Relaxed structures: HfTi3O8

A uniaxial stress strained HfTi3O8 along [010]. Positive strain is tensile. Indices refer to the conventional cell of the ordered crystal (C2/m). On the tetragonal axes of the simpler crystal in which Ti and Hf aren't told apart, [010] is of the type <001>. The atoms and the rest of the lattice relaxed, so that the only stress is the imposed one.

HfTi3O8 (C2/m), -3% uniaxial strain along [010], relaxed in PBEsol (VASP):
{"group": "C2/m", "cell": {"a": 9.359, "b": 5.847, "c": 4.703, "beta": 90.26}, "sites": [["Hf", "2d", 0, 0.5, 0.5], ["O", "4i", 0.1514, 0.5, 0.1815], ["O", "4i", 0.1548, 0, 0.199], ["O", "8j", 0.1011, 0.2365, 0.6998], ["Ti", "2c", 0, 0, 0.5], ["Ti", "4e", 0.25, 0.25, 0]]}

HfTi3O8 (C2/m), -1.5% uniaxial strain along [010], relaxed in PBEsol (VASP):
{"group": "C2/m", "cell": {"a": 9.313, "b": 5.938, "c": 4.679, "beta": 90.32}, "sites": [["Hf", "2d", 0, 0.5, 0.5], ["O", "4i", 0.1518, 0.5, 0.1806], ["O", "4i", 0.155, 0, 0.1992], ["O", "8j", 0.1007, 0.2368, 0.6993], ["Ti", "2c", 0, 0, 0.5], ["Ti", "4e", 0.25, 0.25, 0]]}

HfTi3O8 (C2/m), +1.5% uniaxial strain along [010], relaxed in PBEsol (VASP):
{"group": "C2/m", "cell": {"a": 9.222, "b": 6.119, "c": 4.63, "beta": 90.44}, "sites": [["Hf", "2d", 0, 0.5, 0.5], ["O", "4i", 0.1526, 0.5, 0.1791], ["O", "4i", 0.1554, 0, 0.2004], ["O", "8j", 0.0999, 0.2374, 0.6989], ["Ti", "2c", 0, 0, 0.5], ["Ti", "4e", 0.25, 0.25, 0]]}

HfTi3O8 (C2/m), +3% uniaxial strain along [010], relaxed in PBEsol (VASP):
{"group": "C2/m", "cell": {"a": 9.176, "b": 6.209, "c": 4.606, "beta": 90.5}, "sites": [["Hf", "2d", 0, 0.5, 0.5], ["O", "4i", 0.153, 0.5, 0.1781], ["O", "4i", 0.1553, 0, 0.2011], ["O", "8j", 0.0997, 0.2379, 0.6985], ["Ti", "2c", 0, 0, 0.5], ["Ti", "4e", 0.25, 0.25, 0]]}

HfTi3O8 (C2/m), +3% uniaxial strain along [010], other dimensions held, relaxed in PBEsol (VASP):
{"group": "C2/m", "cell": {"a": 9.27, "b": 6.209, "c": 4.654, "beta": 90.38}, "sites": [["Hf", "2d", 0, 0.5, 0.5], ["O", "4i", 0.1532, 0.5, 0.1789], ["O", "4i", 0.1557, 0, 0.1998], ["O", "8j", 0.0994, 0.2379, 0.6982], ["Ti", "2c", 0, 0, 0.5], ["Ti", "4e", 0.25, 0.25, 0]]}
